Relaxed structures: Ca2MgAsSb

In Ca2MgAsSb, one Ca atom in 12 (9-fold site) was replaced by Na or Sc. All runs used one cell of 30 atoms, in which the atoms and the lattice relaxed.

Ca2MgAsSb (Cmc21), relaxed in r2SCAN+rVV10:
{"group": "Cmc2_1", "cell": {"a": 4.399, "b": 16.466, "c": 7.622}, "sites": [["As", "4a", 0, 0.1758, 0.2442], ["Ca", "4a", 0, 0.039, 0.9985], ["Ca", "4a", 0, 0.2107, 0.6303], ["Mg", "4a", 0, 0.4003, 0.833], ["Sb", "4a", 0, 0.4319, 0.2048]]}

Na substituting for Ca (9-fold site) in Ca2MgAsSb (Cmc21), 1 in 12, relaxed in r2SCAN:
30
Lattice="4.3173 0.0099 -7.7729 -6.477 8.3442 -0.0115 6.4769 8.344 -0.0103" pbc="T T T"
Ca 2.157 7.64 -7.777
Ca 6.485 7.619 -7.771
Mg 0.005 10.001 -6.499
Mg 4.363 9.996 -6.471
Mg 8.586 9.995 -6.474
As 6.474 11.369 -5.867
As 4.31 2.924 -5.812
As 2.169 11.27 -5.802
Sb 0.001 7.241 -5.461
Sb 4.313 7.198 -5.489
Sb 2.159 15.547 -5.49
Ca 2.158 4.8 -4.888
Ca -0.003 13.139 -4.877
Ca 4.32 13.157 -4.9
Ca 2.183 9.05 -3.889
Ca -2.18 9.055 -3.893
Na 6.474 9.178 -3.908
Mg 0.002 6.682 -2.614
Mg 4.362 6.717 -2.641
Mg 2.112 15.063 -2.648
As -2.172 5.419 -1.94
As 2.173 5.404 -1.938
As -0.003 13.723 -1.911
Sb 0.002 9.448 -1.577
Sb 4.307 9.45 -1.562
Sb -4.309 9.456 -1.561
Ca -0.011 3.526 -1.018
Ca -2.156 11.894 -0.98
Ca 2.167 11.892 -1.013
Ca -0.008 15.994 -0.022

Na substituting for Ca (9-fold site) in Ca2MgAsSb (Cmc21), 1 in 12, relaxed in PBEsol:
30
Lattice="4.2955 0.0121 -7.6806 -6.4447 8.2519 -0.0142 6.4445 8.2517 -0.0126" pbc="T T T"
Ca 6.453 7.559 -7.689
Mg 0.004 9.886 -6.416
Mg 4.342 9.882 -6.395
Mg 8.542 9.881 -6.395
As 6.442 11.267 -5.794
As 4.287 2.903 -5.726
As 2.159 11.156 -5.716
Sb 4.293 7.086 -5.454
Sb 2.147 15.346 -5.454
Sb 0.001 7.132 -5.423
Ca 2.149 4.742 -4.822
Ca -0.003 12.983 -4.81
Ca 4.296 13.007 -4.838
Ca -2.168 8.929 -3.855
Ca 2.171 8.92 -3.852
Na 6.441 9.064 -3.874
Mg 0.002 6.613 -2.582
Mg 4.344 6.645 -2.61
Mg 2.098 14.902 -2.617
As 2.164 5.333 -1.903
As -2.163 5.351 -1.904
As -0.003 13.558 -1.87
Sb -4.287 9.382 -1.565
Sb 0.001 9.372 -1.584
Sb 4.286 9.373 -1.567
Ca -0.012 3.505 -0.989
Ca -2.147 11.773 -0.958
Ca 2.157 11.766 -1.007
Ca -2.15 7.571 -0.013
Ca -0.008 15.843 -0.031

Na substituting for Ca (9-fold site) in Ca2MgAsSb (Cmc21), 1 in 12, relaxed in r2SCAN+rVV10:
30
Lattice="4.31 0.01 -7.7255 -6.466 8.3069 -0.0115 6.4659 8.3068 -0.0104" pbc="T T T"
Ca 2.152 7.617 -7.729
Ca 6.474 7.598 -7.722
Ca 4.303 15.942 -7.746
Mg 0.004 9.956 -6.457
Mg 8.573 9.949 -6.432
Mg 4.355 9.95 -6.428
As 4.303 2.911 -5.772
As 2.164 11.218 -5.76
As 6.464 11.314 -5.823
Sb 4.308 7.156 -5.463
Sb 2.154 15.469 -5.463
Sb 0.001 7.199 -5.435
Ca 2.155 4.777 -4.86
Ca 4.312 13.096 -4.873
Ca -0.003 13.078 -4.849
Ca -2.175 9.004 -3.867
Ca 2.178 8.997 -3.863
Na 6.463 9.125 -3.885
Mg 0.001 6.654 -2.595
Mg 4.358 6.688 -2.623
Mg 2.106 14.997 -2.63
As -2.169 5.398 -1.923
As 2.17 5.383 -1.922
As -0.002 13.66 -1.891
Sb -4.304 9.424 -1.561
Sb 0.001 9.416 -1.574
Sb 4.303 9.417 -1.561
Ca -0.011 3.515 -1.015
Ca -2.154 11.843 -0.977
Ca 2.165 11.84 -1.01

Na substituting for Ca (9-fold site) in Ca2MgAsSb (Cmc21), 1 in 12, relaxed in HSE06:
30
Lattice="4.3247 0.007 -7.7885 -6.4882 8.3462 -0.0085 6.4876 8.3458 -0.0074" pbc="T T T"
Ca 2.162 7.629 -7.794
Ca 6.495 7.605 -7.786
Ca 4.315 15.998 -7.803
Mg 0.006 9.997 -6.509
Mg 4.373 9.993 -6.478
Mg 8.596 9.991 -6.481
As 6.485 11.377 -5.875
As 4.317 2.923 -5.827
As 2.173 11.273 -5.809
Sb 0.001 7.242 -5.466
Sb 4.323 7.203 -5.492
Sb 2.161 15.551 -5.491
Ca 2.165 4.8 -4.897
Ca -0.004 13.138 -4.877
Ca 4.325 13.159 -4.908
Ca 2.186 9.047 -3.895
Ca -2.183 9.054 -3.899
Na 6.484 9.183 -3.915
Mg 2.11 15.073 -2.65
Mg 0.003 6.686 -2.62
Mg 4.373 6.723 -2.645
As -2.177 5.422 -1.95
As 2.178 5.404 -1.946
As -0.004 13.724 -1.91
Sb -4.318 9.463 -1.56
Sb 0.003 9.451 -1.574
Sb 4.312 9.454 -1.557
Ca -0.012 3.524 -1.017
Ca -2.161 11.893 -0.973
Ca 2.171 11.894 -1.008

Sc substituting for Ca (9-fold site) in Ca2MgAsSb (Cmc21), 1 in 12, relaxed in r2SCAN:
30
Lattice="4.3995 -0.0209 -7.5585 -6.5997 8.2558 0.0225 6.5977 8.2542 0.0219" pbc="T T T"
Ca 2.201 7.625 -7.531
Ca 4.377 15.828 -7.503
Mg -0.032 9.885 -6.303
Mg 4.394 9.888 -6.253
Mg 8.832 9.888 -6.268
As 4.403 2.9 -5.617
As 2.18 11.122 -5.624
As 6.613 11.042 -5.455
Sb -0.009 7.086 -5.332
Sb 4.481 7.165 -5.273
Sb 8.725 7.164 -5.268
Ca 2.23 4.776 -4.735
Ca 0.004 13.006 -4.721
Ca 4.362 13.008 -4.697
Ca 2.203 8.865 -3.756
Sc 6.598 8.914 -3.797
Ca -2.204 8.872 -3.748
Mg -0.002 6.601 -2.494
Mg 4.45 6.603 -2.483
Mg 2.151 14.858 -2.445
As -2.218 5.371 -1.804
As 2.216 5.376 -1.835
As 0.001 13.553 -1.754
Sb -4.481 9.376 -1.621
Sb 4.465 9.391 -1.61
Sb 0.009 9.389 -1.529
Ca 0.007 3.486 -1.017
Ca -2.219 11.713 -0.993
Ca 2.208 11.722 -0.923
Ca 2.216 7.628 0.009

Sc substituting for Ca (9-fold site) in Ca2MgAsSb (Cmc21), 1 in 12, relaxed in PBEsol:
30
Lattice="4.3906 -0.0233 -7.4316 -6.5865 8.1559 0.0249 6.5842 8.1541 0.0244" pbc="T T T"
Ca 2.198 7.572 -7.407
Ca 4.364 15.668 -7.377
Mg -0.036 9.758 -6.186
Mg 8.815 9.767 -6.15
Mg 4.388 9.77 -6.136
As 4.394 2.872 -5.494
As 2.173 10.99 -5.512
Sb -0.011 6.961 -5.273
As 6.601 10.912 -5.327
Sb 4.477 7.043 -5.213
Sb 8.703 7.04 -5.202
Ca 2.227 4.713 -4.659
Ca 0.007 12.833 -4.627
Ca 4.348 12.839 -4.614
Ca -2.199 8.723 -3.688
Ca 2.197 8.719 -3.7
Sc 6.585 8.764 -3.732
Mg -0.002 6.523 -2.439
Mg 4.445 6.52 -2.428
Mg 2.143 14.674 -2.38
As 2.212 5.305 -1.783
As -2.213 5.3 -1.747
As -0.001 13.373 -1.689
Sb -4.479 9.297 -1.626
Sb 4.46 9.314 -1.617
Sb 0.012 9.313 -1.534
Ca 0.009 3.461 -0.99
Ca -2.222 11.574 -0.981
Ca 2.208 11.592 -0.889
Ca 2.214 7.576 0

Sc substituting for Ca (9-fold site) in Ca2MgAsSb (Cmc21), 1 in 12, relaxed in r2SCAN+rVV10:
30
Lattice="4.3943 -0.0213 -7.5069 -6.5918 8.2188 0.023 6.5899 8.2173 0.0222" pbc="T T T"
Ca 2.2 7.605 -7.476
Ca 4.37 15.77 -7.45
Mg -0.032 9.841 -6.255
Mg 4.39 9.846 -6.207
Mg 8.821 9.845 -6.221
As 4.398 2.885 -5.569
As 2.177 11.07 -5.58
As 6.606 10.994 -5.411
Sb -0.01 7.044 -5.304
Sb 4.475 7.123 -5.246
Sb 8.715 7.122 -5.238
Ca 2.228 4.754 -4.711
Ca 0.005 12.945 -4.691
Ca 4.356 12.948 -4.671
Sc 6.592 8.861 -3.766
Ca -2.201 8.817 -3.72
Ca 2.198 8.811 -3.729
Mg -0.002 6.571 -2.472
Mg 4.445 6.572 -2.462
Mg 2.149 14.789 -2.42
As -2.214 5.348 -1.783
As 2.213 5.352 -1.816
As 0.001 13.492 -1.732
Sb -4.475 9.343 -1.616
Sb 4.459 9.359 -1.607
Sb 0.01 9.357 -1.527
Ca 0.008 3.474 -1.012
Ca -2.218 11.66 -0.994
Ca 2.206 11.671 -0.919
Ca 2.213 7.607 0.01

Sc substituting for Ca (9-fold site) in Ca2MgAsSb (Cmc21), 1 in 12, relaxed in HSE06:
30
Lattice="4.4117 -0.0177 -7.5473 -6.616 8.2722 0.0202 6.6142 8.2708 0.0172" pbc="T T T"
Ca 2.209 7.66 -7.523
Ca 4.385 15.878 -7.501
Mg -0.033 9.906 -6.301
Mg 8.855 9.914 -6.261
Mg 4.409 9.913 -6.241
As 4.415 2.906 -5.61
As 2.184 11.142 -5.62
As 6.633 11.061 -5.428
Sb -0.01 7.098 -5.336
Sb 4.503 7.186 -5.269
Sb 8.742 7.183 -5.264
Ca 2.237 4.788 -4.738
Ca 0.007 13.023 -4.717
Ca 4.37 13.033 -4.701
Ca 2.205 8.876 -3.756
Sc 6.618 8.913 -3.799
Ca -2.206 8.884 -3.746
Mg -0.002 6.617 -2.489
Mg 4.462 6.615 -2.475
Mg 2.156 14.886 -2.438
As -2.225 5.384 -1.797
As 2.223 5.386 -1.834
As 0.001 13.579 -1.749
Sb -4.497 9.398 -1.639
Sb 4.477 9.413 -1.623
Sb 0.011 9.412 -1.532
Ca 0.008 3.504 -1.018
Ca -2.226 11.739 -1
Ca 2.215 11.748 -0.924
Ca 2.224 7.652 0.001
